Monoclinic Be2CdCuO4 from first principles

Be2CdCuO4 was derived from BeZnO2 (Pmn21; itself made from BeO by substitution) by replacing 50% of the Zn by Cd in an ordered pattern, then replacing Zn by Cu.

The geometry is from PBEsol (Quantum ESPRESSO, 45 Ry cutoff) under symmetry constraints. Values from PBEsol+U (VASP; U = 7 eV on Cu d, U = 5 eV on Zn d) and the machine-learned potential SevenNet-l3i5 follow a separate relaxation.

Computing times, on virtual CPUs of a shared server
Method | k-points | One run
PBEsol (Quantum ESPRESSO) | 8×12×7 | 1.7 min on 16 CPUs
PBEsol+U (VASP) | 8×12×7 | not given
r2SCAN (VASP) | 8×12×7 | not given
SevenNet-l3i5 | n/a | under 1 s on 1 CPU
One run is the wall time to compute the 8-atom cell from scratch, at fixed geometry with those k-points, plus any analysis of its bands, orbitals and charges, which differs between methods.

A machine-learned potential finds that this structure, once disturbed, distorts and gains at least 44 meV per atom. The density of states is a broadened average over interpolated bands, and can be 20% or more from the value at the Fermi level itself. The spins were started parallel, and another order may lie lower.

The crystal is monoclinic (Pm). Its primitive cell in POSCAR format:
Be2CdCuO4
1.0
4.5703 0 0.0143
0 2.8889 0
-0.0532 0 5.7759
Be O Cd Cu
2 4 1 1
Direct
0.1965 0.5 0.4186
0.6871 0 0.5706
0.7302 0 0.8687
0.285 0.5 0.1526
0.8305 0.5 0.4589
0.3328 0 0.5256
0.2107 0 0.8812
0.7272 0.5 0.1238

Property | PBEsol | PBEsol+U | SevenNet-l3i5
Band gap (eV) | 0.00 | 0.57 | n/a
Formation energy (eV/atom) | −1.615 | n/a | −1.560
Spin moment per atom (μB) | 0.05 | 0.13 | n/a
Volume per atom (Å³) | 9.53 | n/a | 9.88
Density of states at E_F (states/eV per atom) | 0.35 | n/a | n/a

It has no band gap in PBEsol, and the states at the Fermi level are mainly Cu d and O p. In VASP, PBEsol gives a spin moment per atom of 0.12 μB and a density of states at E_F of 0.27 states/eV per atom. With 10×16×9 k-points in place of 8×12×7, PBEsol gives a spin moment per atom of 0.08 μB.

At 0 K, SevenNet-l3i5 finds it unstable, with imaginary vibration at the zone centre (down to 57i cm⁻¹).